Crystal record: Pt2NiPdSe8 (P-1)

This crystal was derived from PtNiS4 (C2/m) by replacing 50% of the Ni by Pd in an ordered pattern, then replacing S by Se.

How was it computed?
Structure relaxed by r2SCAN+rVV10 in a DFT program. Also run on that structure: the hybrid HSE06. Relaxed separately: rVV10.

Computing times, on virtual CPUs of a shared AMD EPYC server
Method | k-points | One run
r2SCAN+rVV10 | 6×6×5 | 1.9 min on 2 CPUs
rVV10 | 6×6×5 | 88 s on 2 CPUs
r2SCAN | 6×6×5 | 68 s on 2 CPUs
HSE12 | 4×4×3 | 93 s on 4 CPUs
HSE06 | 6×6×5 | 1.9 min on 12 CPUs
One run is the wall time to compute the 12-atom cell from scratch, at fixed geometry with those k-points, plus any analysis of its bands, orbitals and charges, which differs between methods.

The properties listed below are for a state with no moment on Ni. HSE06 tends to make a metal's bands too wide and its moments too large, so a GGA is often nearer to measurement. The density of states is a broadened average over interpolated bands, and can be 20% or more from the value at the Fermi level itself.

Where are the atoms?
The crystal is triclinic (P-1). Its primitive cell in fractional coordinates:
a, b, c = 6.234, 6.26, 7.42 Å; α, β, γ = 107.26°, 107.34°, 61.46°
Se 0.7936 0.4633 0.064
Se 0.8034 0.446 0.5627
Se 0.2064 0.5367 0.936
Se 0.1966 0.554 0.4373
Se 0.7114 0.0363 0.1969
Se 0.7116 0.0338 0.6759
Se 0.2886 0.9637 0.8031
Se 0.2884 0.9662 0.3241
Pd 0 0 0
Ni 0 0 0.5
Pt 0.4998 0.4992 0.7471
Pt 0.5002 0.5008 0.2529

What does the calculation predict?
Property | r2SCAN+rVV10 | HSE06 | rVV10
Formation energy (eV/atom) | −0.378 | n/a | −0.300
Volume per atom (Å³) | 19.89 | n/a | 20.89
Bulk modulus (GPa) | n/a | n/a | 60
Density of states within 0.4 eV of E_F (states/eV per atom) | 0.34 | 0.25 | 0.40
Shear modulus (GPa) | n/a | n/a | 28

It has no band gap in r2SCAN+rVV10, and the states at the Fermi level are mainly Se p. It has none in HSE06 either.

What is known of its stability?
At 0 K, rVV10 finds no imaginary vibration at the zone centre.